Relaxed structures: AlN

In AlN, one N atom in 16 was replaced by Si, Ge or Se. All runs used one cell of 32 atoms, in which the atoms and the lattice relaxed.

Si substituting for N in AlN (F-43m), 1 in 16, spin-polarized, relaxed in r2SCAN (VASP):
{"group": "I-43m", "cell": {"a": 8.895}, "sites": [["Al", "8c", 0.1463, 0.1463, 0.1463], ["Al", "24g", 0.1209, 0.1209, 0.626], ["N", "6b", 0, 0, 0.5], ["N", "24g", 0.001, 0.257, 0.257], ["Si", "2a", 0, 0, 0]]}

Si substituting for N in AlN (F-43m), 1 in 16, spin-polarized, relaxed in PBEsol (VASP):
{"group": "I-43m", "cell": {"a": 8.911}, "sites": [["Al", "8c", 0.1467, 0.1467, 0.1467], ["Al", "24g", 0.1206, 0.1206, 0.6263], ["N", "6b", 0, 0, 0.5], ["N", "24g", 0.0008, 0.2572, 0.2572], ["Si", "2a", 0, 0, 0]]}

Ge substituting for N in AlN (F-43m), 1 in 16, spin-polarized, relaxed in r2SCAN (VASP):
{"group": "I-43m", "cell": {"a": 8.898}, "sites": [["Al", "8c", 0.1467, 0.1467, 0.1467], ["Al", "24g", 0.1208, 0.1208, 0.626], ["Ge", "2a", 0, 0, 0], ["N", "6b", 0, 0, 0.5], ["N", "24g", 0.0012, 0.257, 0.257]]}

Ge substituting for N in AlN (F-43m), 1 in 16, spin-polarized, relaxed in PBEsol (VASP):
{"group": "I-43m", "cell": {"a": 8.915}, "sites": [["Al", "8c", 0.1472, 0.1472, 0.1472], ["Al", "24g", 0.1205, 0.1205, 0.6263], ["Ge", "2a", 0, 0, 0], ["N", "6b", 0, 0, 0.5], ["N", "24g", 0.001, 0.2573, 0.2573]]}

Se substituting for N in AlN (F-43m), 1 in 16, spin-polarized, relaxed in r2SCAN (VASP):
{"group": "I-43m", "cell": {"a": 8.882}, "sites": [["Al", "8c", 0.151, 0.151, 0.151], ["Al", "24g", 0.1228, 0.1228, 0.6261], ["N", "6b", 0, 0, 0.5], ["N", "24g", 0.0002, 0.255, 0.255], ["Se", "2a", 0, 0, 0]]}

Se substituting for N in AlN (F-43m), 1 in 16, spin-polarized, relaxed in PBEsol (VASP):
{"group": "I-43m", "cell": {"a": 8.896}, "sites": [["Al", "8c", 0.1501, 0.1501, 0.1501], ["Al", "24g", 0.1218, 0.1218, 0.6256], ["N", "6b", 0, 0, 0.5], ["N", "24g", 0.0002, 0.2552, 0.2552], ["Se", "2a", 0, 0, 0]]}
